Relaxed structures: HfSiO4

In HfSiO4, every Si atom was replaced by Ge or Zr. Each began in the structure of HfSiO4, and the atoms and the lattice relaxed within its symmetry.

HfSiO4 (I-4m2), relaxed in PBEsol (Quantum ESPRESSO):
{"group": "I-4m2", "cell": {"a": 3.72, "c": 9.777}, "sites": [["Hf", "2d", 0, 0.5, 0.75], ["O", "4e", 0, 0, 0.1782], ["O", "4f", 0, 0.5, 0.5292], ["Si", "2a", 0, 0, 0]]}

HfSiO4 (I-4m2), relaxed in WC (SIESTA):
{"group": "I-4m2", "cell": {"a": 3.724, "c": 9.785}, "sites": [["Hf", "2d", 0, 0.5, 0.75], ["O", "4e", 0, 0, 0.1791], ["O", "4f", 0, 0.5, 0.5299], ["Si", "2a", 0, 0, 0]]}

HfGeO4 (I-4m2), relaxed in LDA (VASP):
{"group": "I-4m2", "cell": {"a": 3.778, "c": 10.067}, "sites": [["Ge", "2a", 0, 0, 0], ["Hf", "2d", 0, 0.5, 0.75], ["O", "4e", 0, 0, 0.1865], ["O", "4f", 0, 0.5, 0.5381]]}

HfGeO4 (I-4m2), relaxed in WC (SIESTA):
{"group": "I-4m2", "cell": {"a": 3.834, "c": 10.214}, "sites": [["Ge", "2a", 0, 0, 0], ["Hf", "2d", 0, 0.5, 0.75], ["O", "4e", 0, 0, 0.1881], ["O", "4f", 0, 0.5, 0.5407]]}

HfZrO4 (I-4m2), relaxed in WC (SIESTA):
{"group": "I-4m2", "cell": {"a": 3.992, "c": 10.605}, "sites": [["Hf", "2d", 0, 0.5, 0.75], ["O", "4e", 0, 0, 0.2033], ["O", "4f", 0, 0.5, 0.5503], ["Zr", "2a", 0, 0, 0]]}

HfGeO4 (I-4m2), held on the lattice of HfSiO4, relaxed in LDA (VASP):
{"group": "I-4m2", "cell": {"a": 3.682, "c": 9.739}, "sites": [["Ge", "2a", 0, 0, 0], ["Hf", "2d", 0, 0.5, 0.75], ["O", "4e", 0, 0, 0.1878], ["O", "4f", 0, 0.5, 0.5333]]}

HfGeO4 (I-4m2), held on the lattice of HfSiO4, relaxed in PBEsol (Quantum ESPRESSO):
{"group": "I-4m2", "cell": {"a": 3.72, "c": 9.777}, "sites": [["Ge", "2a", 0, 0, 0], ["Hf", "2d", 0, 0.5, 0.75], ["O", "4e", 0, 0, 0.1882], ["O", "4f", 0, 0.5, 0.5327]]}

HfGeO4 (I-4m2), held on the lattice of HfSiO4, relaxed in WC (SIESTA):
{"group": "I-4m2", "cell": {"a": 3.724, "c": 9.785}, "sites": [["Ge", "2a", 0, 0, 0], ["Hf", "2d", 0, 0.5, 0.75], ["O", "4e", 0, 0, 0.1899], ["O", "4f", 0, 0.5, 0.5343]]}
